Relaxed structures: Sr2VPO7

In Sr2VPO7, one Sr atom in 6 was replaced by Na or La. All runs used one cell of 33 atoms, in which the atoms and the lattice relaxed.

Sr2VPO7 (Cm), relaxed in r2SCAN (our DFT code):
{"group": "Cm", "cell": {"a": 7.415, "b": 9.677, "c": 4.862, "beta": 100.68}, "sites": [["O", "2a", 0.0325, 0.5, 0.4996], ["O", "2a", 0.1536, 0, 0.2719], ["O", "2a", 0.371, 0.5, 0.6802], ["O", "4b", 0.2385, 0.3686, 0.2372], ["O", "4b", 0.271, 0.1428, 0.7579], ["P", "2a", 0.2292, 0.5, 0.4098], ["Sr", "4b", 0.0039, 0.1964, 0.9978], ["V", "2a", 0.3031, 0, 0.575]]}

Sr2VPO7 (Cm), relaxed in PBEsol (our DFT code):
{"group": "Cm", "cell": {"a": 7.376, "b": 9.642, "c": 4.855, "beta": 100.79}, "sites": [["O", "2a", 0.0311, 0.5, 0.4978], ["O", "2a", 0.1504, 0, 0.2729], ["O", "2a", 0.3725, 0.5, 0.6817], ["O", "4b", 0.2391, 0.3673, 0.2351], ["O", "4b", 0.2714, 0.1434, 0.7606], ["P", "2a", 0.2299, 0.5, 0.4083], ["Sr", "4b", 0.0043, 0.1958, 0.997], ["V", "2a", 0.3025, 0, 0.5762]]}

Sr2VPO7 (Cm), relaxed in optPBE-vdW (VASP):
{"group": "Cm", "cell": {"a": 7.493, "b": 9.736, "c": 4.908, "beta": 100.63}, "sites": [["O", "2a", 0.0335, 0.5, 0.5025], ["O", "2a", 0.1547, 0, 0.2689], ["O", "2a", 0.3716, 0.5, 0.6807], ["O", "4b", 0.2384, 0.3681, 0.2385], ["O", "4b", 0.2697, 0.1438, 0.7561], ["P", "2a", 0.2297, 0.5, 0.4111], ["Sr", "4b", 0.0035, 0.1971, 0.9981], ["V", "2a", 0.3034, 0, 0.5738]]}

Sr2VPO7 (Cm), relaxed in r2SCAN+rVV10 (our DFT code):
{"group": "Cm", "cell": {"a": 7.4, "b": 9.609, "c": 4.832, "beta": 100.49}, "sites": [["O", "2a", 0.0334, 0.5, 0.5035], ["O", "2a", 0.1546, 0, 0.2665], ["O", "2a", 0.3725, 0.5, 0.6832], ["O", "4b", 0.2397, 0.3678, 0.2386], ["O", "4b", 0.2683, 0.1439, 0.7552], ["P", "2a", 0.2304, 0.5, 0.4122], ["Sr", "4b", 0.0036, 0.1981, 0.9983], ["V", "2a", 0.3019, 0, 0.5728]]}

Sr2VPO7 (Cm), relaxed in HSE06 (our DFT code):
{"group": "Cm", "cell": {"a": 7.405, "b": 9.698, "c": 4.882, "beta": 100.88}, "sites": [["O", "2a", 0.0314, 0.5, 0.4967], ["O", "2a", 0.1538, 0, 0.2784], ["O", "2a", 0.3695, 0.5, 0.6772], ["O", "4b", 0.237, 0.3691, 0.2361], ["O", "4b", 0.2741, 0.1411, 0.7593], ["P", "2a", 0.2273, 0.5, 0.4077], ["Sr", "4b", 0.0038, 0.1945, 0.9973], ["V", "2a", 0.3044, 0, 0.5771]]}

Na substituting for Sr in Sr2VPO7 (Cm), 1 in 6, spin-polarized, relaxed in r2SCAN (our DFT code):
33
Lattice="6.579 -0.0391 4.7136 4.4752 4.7344 -4.8112 -4.5519 4.8324 4.8369" pbc="T T T"
O 5.23 4.771 -3.339
P 5.982 4.803 -2.016
O 2.8 4.78 -1.326
O 5.805 3.498 -1.229
O 5.609 6.011 -1.165
Sr 3.645 2.914 0.025
Na 3.611 6.562 -0.003
Sr 0.022 7.659 0.058
O 8.954 3.283 1.109
O 1.428 3.41 1.125
O 8.726 6.043 1.075
O 1.595 6.161 1.182
O 4.433 4.734 1.511
V 8.493 4.647 1.998
V 1.109 4.808 2.018
O -0.682 4.996 2.305
O 3.047 0.229 2.467
O 6.74 4.463 2.463
P 5.207 4.671 2.81
P -2.177 4.859 2.787
O 1.92 4.752 3.481
O -2.332 3.578 3.607
O 5.081 5.96 3.629
O 4.808 3.45 3.652
O -2.473 6.08 3.671
Sr 6.436 1.85 4.722
Sr 2.839 6.68 4.683
Sr 2.634 2.842 4.841
O 0.7 6.178 5.92
O 0.455 3.427 5.952
O 3.533 4.792 6.251
V 0.235 4.823 6.825
O 1.148 4.734 8.237

Na substituting for Sr in Sr2VPO7 (Cm), 1 in 6, spin-polarized, relaxed in PBEsol (our DFT code):
33
Lattice="6.542 -0.0267 4.6872 4.4947 4.7692 -4.8338 -4.5335 4.804 4.8323" pbc="T T T"
O 5.218 4.78 -3.356
O 7.538 4.899 -2.397
P 5.993 4.804 -2.037
O 2.82 4.808 -1.357
O 5.79 3.507 -1.228
O 5.672 6.038 -1.189
Sr 3.631 2.942 -0.019
Na 3.62 6.594 -0.023
Sr 0.024 7.676 0.014
O 8.914 3.34 1.042
O 8.752 6.107 1.012
O 1.451 3.404 1.108
O 1.546 6.161 1.143
O 4.384 4.741 1.481
V 8.477 4.714 1.933
V 1.111 4.802 2.002
O -0.662 4.916 2.338
O 6.727 4.589 2.383
P 5.188 4.712 2.772
P -2.178 4.826 2.802
O 1.954 4.769 3.454
O -2.369 3.546 3.624
O 4.862 3.468 3.626
O 5.022 5.999 3.602
O -2.45 6.076 3.667
Sr 6.432 1.848 4.721
Sr 2.814 6.672 4.7
Sr 2.666 2.865 4.791
O 0.524 3.404 5.923
O 0.662 6.166 5.881
O 3.516 4.791 6.213
V 0.248 4.797 6.794
O 1.16 4.749 8.209

La substituting for Sr in Sr2VPO7 (Cm), 1 in 6, spin-polarized, relaxed in r2SCAN (our DFT code):
33
Lattice="6.573 -0.0288 4.6969 4.5013 4.7457 -4.8246 -4.5876 4.8884 4.8859" pbc="T T T"
O 5.187 4.778 -3.309
P 6.001 4.781 -2.02
O 2.793 4.776 -1.286
O 5.791 3.501 -1.202
O 5.682 6.034 -1.165
Sr 3.645 2.833 0.04
La 3.605 6.703 -0.018
Sr -0.114 7.718 0.16
O 8.84 3.35 1.106
O 1.431 3.418 1.099
O 8.87 6.107 1.085
O 1.578 6.225 1.126
O 4.379 4.853 1.478
V 8.477 4.737 1.973
V 1.105 4.8 2.025
O 3.022 0.143 2.42
O 6.715 4.781 2.373
O -0.696 4.939 2.394
P 5.174 4.8 2.79
P -2.204 4.877 2.865
O 1.933 4.776 3.489
O 4.913 3.507 3.559
O 4.958 6.051 3.636
O -2.377 3.587 3.706
O -2.462 6.119 3.719
Sr 6.513 1.84 4.626
Sr 2.788 2.92 4.827
Sr 2.757 6.707 4.757
O 0.527 3.4 5.907
O 0.656 6.226 5.96
O 3.504 4.81 6.309
V 0.233 4.852 6.874
O 1.076 4.749 8.332

La substituting for Sr in Sr2VPO7 (Cm), 1 in 6, spin-polarized, relaxed in PBEsol (our DFT code):
33
Lattice="6.5288 -0.0098 4.6676 4.516 4.7774 -4.8381 -4.5469 4.8291 4.8611" pbc="T T T"
O 5.193 4.787 -3.338
O 7.532 4.883 -2.417
P 5.994 4.789 -2.034
O 2.843 4.823 -1.298
O 5.789 3.507 -1.21
O 5.689 6.058 -1.187
Sr 3.63 2.87 -0.027
La 3.61 6.67 -0.033
Sr -0.082 7.707 0.087
O 8.844 3.374 1.045
O 8.853 6.163 1.004
O 1.462 3.411 1.095
O 1.57 6.21 1.087
O 4.365 4.85 1.431
V 8.475 4.782 1.907
V 1.118 4.801 2.002
O 6.709 4.804 2.335
O -0.663 4.88 2.397
P 5.172 4.808 2.751
P -2.182 4.822 2.861
O 4.911 3.51 3.53
O 1.964 4.791 3.456
O 4.931 6.07 3.593
O -2.353 3.532 3.713
O -2.443 6.079 3.705
Sr 6.472 1.863 4.636
Sr 2.789 2.913 4.756
Sr 2.774 6.681 4.767
O 0.544 3.381 5.865
O 0.634 6.186 5.908
O 3.491 4.766 6.261
V 0.233 4.811 6.814
O 1.118 4.751 8.243

La substituting for Sr in Sr2VPO7 (Cm), 1 in 6, spin-polarized, relaxed in HSE06 (our DFT code):
33
Lattice="6.5501 -0.0051 4.7091 4.5492 4.8414 -4.9016 -4.5445 4.8196 4.8849" pbc="T T T"
O 5.23 4.83 -3.366
P 6.063 4.858 -2.086
O 5.86 3.584 -1.255
O 2.81 4.882 -1.348
O 5.691 6.108 -1.236
Sr 3.686 2.904 -0.071
La 3.704 6.758 0.007
O 8.846 6.182 1.027
O 8.867 3.448 1.091
O 1.457 3.472 1.104
O 1.538 6.215 1.1
O 4.404 4.87 1.467
V 8.489 4.833 1.932
V 1.114 4.837 1.987
O 6.738 4.826 2.341
O 3.01 0.165 2.437
O -0.635 4.879 2.405
P 5.21 4.822 2.772
P -2.157 4.816 2.871
O 1.988 4.811 3.385
O 4.968 3.535 3.55
O 4.981 6.072 3.615
O -2.305 3.536 3.716
O -2.41 6.069 3.701
Sr 6.498 1.832 4.698
Sr 6.487 7.78 4.722
Sr 2.787 2.915 4.77
Sr 2.8 6.714 4.791
O 0.658 6.202 5.834
O 0.571 3.342 5.865
O 3.555 4.762 6.315
V 0.302 4.864 6.845
O 1.124 4.759 8.329
